Relaxed structures: CsI

One point defect at a time was put into CsI: I vacancy; Cs vacancy; Cs interstitial. The perfect cell has 32 atoms. Its lattice was held, and the atoms relaxed.

A neutral Cs vacancy in CsI (Pm-3m), 32-atom cell, relaxed in PBE (VASP):
{"group": "Fm-3m", "cell": {"a": 18.68}, "sites": [["Cs", "4b", 0, 0, 0.5], ["Cs", "8c", 0.25, 0.25, 0.25], ["Cs", "24d", 0, 0.25, 0.25], ["Cs", "24e", 0, 0, 0.2365], ["I", "32f", 0.1242, 0.1242, 0.3758], ["I", "32f", 0.129, 0.129, 0.129]]}

A neutral Cs interstitial in CsI (Pm-3m), 32-atom cell, relaxed in PBE (VASP):
{"group": "I4mm", "cell": {"a": 13.209, "c": 18.68}, "sites": [["Cs", "2a", 0, 0, 0.1268], ["Cs", "2a", 0, 0, 0.3213], ["Cs", "2a", 0, 0, 0.5218], ["Cs", "2a", 0, 0, 0.7308], ["Cs", "2a", 0, 0, 0.932], ["Cs", "4b", 0, 0.5, 0.2504], ["Cs", "4b", 0, 0.5, 0.4991], ["Cs", "8c", 0.2499, 0.2499, 0.0002], ["Cs", "8c", 0.2499, 0.2499, 0.2492], ["I", "8d", 0, 0.2499, 0.6251], ["I", "8d", 0, 0.259, 0.8677], ["I", "8d", 0, 0.2602, 0.3818], ["I", "8d", 0, 0.2707, 0.1243]]}
